Relaxed structures: Y6P3TeSe2

In Y6P3TeSe2, one Se atom in 6 was replaced by S or Br. All runs used one cell of 36 atoms, in which the atoms and the lattice relaxed.

S substituting for Se in Y6P3TeSe2 (P-1), 1 in 6, relaxed in r2SCAN:
36
Lattice="2.0944 -4.058 -7.9808 6.8667 -2.0241 8.0036 -8.9599 -6.0802 -0.0284" pbc="T T T"
Se -1.256 -6.087 -6.67
P -4.583 -8.112 -5.358
Y -1.937 -8.143 -4.617
Te 1.05 -8.108 -3.99
Te 1.045 -4.057 -3.99
Y -4.913 -6.088 -3.432
Y 4.05 -4.055 -3.403
P -2.273 -10.125 -2.652
P -2.276 -6.093 -2.667
Y 0.392 -10.131 -1.808
Y 0.385 -6.082 -1.806
Y 0.389 -2.03 -1.804
Se -5.607 -8.109 -1.345
Se 3.354 -6.081 -1.319
Y -2.717 -8.076 -0.738
Y 6.262 -6.081 -0.745
Y -2.717 -4.091 -0.74
P -0.006 -8.107 0.001
P -8.941 -6.08 -0.025
P -0.007 -4.055 0.002
Y -6.2 -6.08 0.744
Y 2.703 -8.104 0.761
Y 2.702 -4.057 0.763
S -3.357 -6.08 1.306
Se 5.609 -4.052 1.342
Y -0.386 -10.138 1.804
Y -0.447 -6.081 1.797
Y -0.386 -2.025 1.807
P 2.257 -6.08 2.65
P 2.283 -2.025 2.652
Y -4.032 -8.068 3.365
Y 4.909 -6.081 3.423
Te -1.046 -8.108 3.99
Y 1.956 -4.05 4.577
P 4.593 -4.052 5.347
Se 1.261 -6.079 6.659

S substituting for Se in Y6P3TeSe2 (P-1), 1 in 6, relaxed in PBEsol:
36
Lattice="2.0636 -4.0038 -7.8788 6.7777 -1.9979 7.905 -8.841 -6.0013 -0.0304" pbc="T T T"
Se -1.239 -6.005 -6.583
P -4.531 -8.006 -5.291
Y -1.907 -8.039 -4.571
Te 1.035 -7.999 -3.937
Te 1.028 -4.004 -3.938
Y -4.852 -6.009 -3.381
Y 3.99 -4.001 -3.35
P -2.238 -9.991 -2.617
P -2.238 -6.015 -2.636
Y 0.396 -9.998 -1.787
Y 0.39 -6.001 -1.784
Y 0.394 -2.004 -1.783
Se -5.536 -8.004 -1.334
Se 3.307 -6.001 -1.304
Y -2.691 -7.968 -0.719
Y 6.172 -6 -0.725
Y -2.69 -4.038 -0.725
P -0.007 -8.001 0.003
P -8.82 -6 -0.026
P -0.008 -4.003 0.003
Y 2.674 -7.998 0.746
Y -6.107 -6.001 0.725
Y 2.674 -4.003 0.748
S -3.31 -6.001 1.292
Se 5.536 -3.999 1.332
Y -0.392 -10.005 1.786
Y -0.459 -6.002 1.779
Y -0.392 -1.999 1.788
P 2.216 -6.001 2.617
P 2.246 -1.998 2.62
Y -3.972 -7.961 3.313
Y 4.846 -6.002 3.373
Te -1.03 -8.004 3.943
Y 1.928 -3.997 4.528
P 4.54 -3.999 5.281
Se 1.242 -5.999 6.571

Br substituting for Se in Y6P3TeSe2 (P-1), 1 in 6, relaxed in r2SCAN:
36
Lattice="2.1403 -4.0647 -8.0197 6.8733 -2.0281 8.0053 -9.0099 -6.0873 0.0083" pbc="T T T"
Se -1.236 -6.117 -6.681
P -4.592 -8.124 -5.355
Y -1.976 -8.036 -4.504
Te 1.077 -4.061 -4.01
Y -4.93 -6.091 -3.419
Y 4.089 -4.063 -3.441
P -2.269 -10.172 -2.689
P -2.286 -6.068 -2.622
Y 0.4 -10.151 -1.819
Y 0.399 -6.095 -1.818
Y 0.403 -2.023 -1.818
Se -5.62 -8.099 -1.306
Se 3.374 -6.094 -1.341
Y -2.684 -8.201 -0.839
Y 6.289 -6.091 -0.77
Y -2.688 -3.988 -0.824
P 0.003 -8.118 -0.007
P 8.978 -6.094 -0.019
P 0.004 -4.062 -0.005
Y 2.723 -8.131 0.757
Y -6.41 -6.081 0.755
Y 2.723 -4.051 0.753
Br -3.378 -6.089 1.331
Se 5.638 -4.037 1.319
Y -0.396 -10.142 1.804
Y -0.268 -6.093 1.821
Y -0.398 -2.036 1.811
P 2.279 -2.027 2.649
P 2.318 -6.089 2.654
Y 4.94 -6.092 3.42
Y -4.11 -8.193 3.5
Te -1.081 -8.1 3.983
Te -1.086 -4.077 3.984
Y 1.937 -4.063 4.583
P 4.593 -4.059 5.352
Se 1.25 -6.103 6.701

Br substituting for Se in Y6P3TeSe2 (P-1), 1 in 6, relaxed in PBEsol:
36
Lattice="2.1102 -4.0107 -7.9158 6.7824 -2.0006 7.9028 -8.8898 -6.0072 0.0068" pbc="T T T"
Se -1.219 -6.033 -6.59
P -4.539 -8.016 -5.286
Y -1.946 -7.936 -4.458
Te 1.063 -4.007 -3.959
Y -4.872 -6.01 -3.369
Y 4.029 -4.009 -3.387
P -2.233 -10.038 -2.653
P -2.251 -5.987 -2.59
Y 0.406 -10.017 -1.799
Y 0.404 -6.014 -1.8
Y 0.409 -1.996 -1.8
Se -5.548 -7.993 -1.295
Se 3.325 -6.013 -1.327
Y -2.658 -8.086 -0.817
Y 6.194 -6.011 -0.752
Y -2.662 -3.94 -0.8
P 0.002 -8.012 -0.008
P 8.858 -6.012 -0.018
P 0.003 -4.007 -0.006
Y 2.693 -8.021 0.74
Y -6.309 -6.002 0.741
Y 2.693 -3.999 0.736
Br -3.329 -6.009 1.32
Se 5.566 -3.986 1.306
Y -0.402 -10.009 1.785
Y -0.281 -6.012 1.798
Y -0.403 -2.008 1.791
P 2.281 -6.008 2.621
P 2.242 -2.001 2.616
Y -4.051 -8.08 3.44
Y 4.88 -6.009 3.368
Te -1.067 -7.993 3.931
Te -1.071 -4.023 3.933
Y 1.906 -4.009 4.533
P 4.538 -4.006 5.284
Se 1.232 -6.021 6.61
